Computed properties of ScCuTe2 (P3m1)

The starting structure is that of ScCuS2 (P3m1), with S replaced by Te.

The geometry is from PBE (VASP, 500 eV cutoff) under symmetry constraints. Single-point runs followed with the hybrid HSE03 (VASP). Values from the machine-learned potential MACE-MPA-0 follow a separate relaxation.

Computing times, on virtual CPUs of a shared server
Method | k-points | One run
PBE (VASP) | 7×7×4 | 47 s on 1 CPU
HSE03 (VASP) | 4×4×2 | 5.5 min on 1 CPU
MACE-MPA-0 | n/a | under 1 s on 1 CPU
One run is the wall time to compute the 4-atom cell from scratch, at fixed geometry with those k-points, plus any analysis of its bands, orbitals and charges, which differs between methods.

Spin-orbit coupling is left out of the properties listed below, though the crystal holds Te.

The crystal is trigonal, P3m1 (No. 156), with a = 4.235 Å, c = 6.793 Å. Its sites are Sc 1a (0, 0, 0.007); Cu 1b (1/3, 2/3, 0.393); Te 1c (2/3, 1/3, 0.269), 1b (1/3, 2/3, 0.774). Sc has 6 Te at 2.91 to 3.02 Å; Cu has 4 Te at 2.59 Å.

Band gap (eV): PBE gives 0.24, HSE03 gives 0.77
Formation energy (eV/atom): PBE gives −0.756, MACE-MPA-0 gives −0.787
Volume per atom (Å³): PBE gives 26.38, MACE-MPA-0 gives 26.29
Bulk modulus (GPa): PBE gives 55, MACE-MPA-0 gives 57
Shear modulus (GPa): PBE gives 23, MACE-MPA-0 gives 22
Debye temperature from elasticity (K): PBE gives 225, MACE-MPA-0 gives 221
Highest TO phonon at Γ (cm⁻¹): PBE gives 218, MACE-MPA-0 gives 214

At 0 K, PBE finds no imaginary vibration at the zone centre.